Relaxed structures: MnGaAlSe4

In a sheet of MnGaAlSe4, every Se atom was replaced by S or Te. Each began in the structure of MnGaAlSe4, and the atoms and the in-plane lattice relaxed within its symmetry.

A sheet of MnGaAlSe4, spin-polarized, relaxed in PBE (VASP):
7
Lattice="3.8888 0 0 -1.9444 3.3678 0 0 0 22.7511" pbc="T T F"
Se 0 0 6.485
Mn 0 2.245 7.474
Se 0 2.245 10.032
Ga 0 0 11.342
Se 1.944 1.123 12.881
Al 1.944 1.123 15.22
Se 0 0 16.294

A sheet of MnGaAlS4, spin-polarized, relaxed in PBE (VASP):
7
Lattice="3.6894 0 0 -1.8447 3.1951 0 0 0 22.2554" pbc="T T F"
S 0 0 6.537
Mn 0 2.13 7.428
S 0 2.13 9.864
Ga 0 0 11.086
S 1.845 1.065 12.55
Al 1.845 1.065 14.746
S 0 0 15.708

A sheet of MnGaAlTe4, spin-polarized, relaxed in PBE (VASP):
7
Lattice="4.2038 0 0 -2.1019 3.6406 0 0 0 23.7064" pbc="T T F"
Te 0 0 6.521
Mn 0 2.427 7.633
Te 0 2.427 10.351
Ga 0 0 11.795
Te 2.102 1.214 13.449
Al 2.102 1.214 16.019
Te 0 0 17.235

A sheet of MnGaAlS4, held on the lattice of MnGaAlSe4, spin-polarized, relaxed in PBE (VASP):
7
Lattice="3.889 0 0 -1.9445 3.3679 0 0 0 22.7511" pbc="T T F"
S 0 0 7.043
Mn 0 2.245 7.706
S 0 2.245 10.167
Ga 0 0 11.314
S 1.944 1.123 12.744
Al 1.944 1.123 14.948
S 0 0 15.807
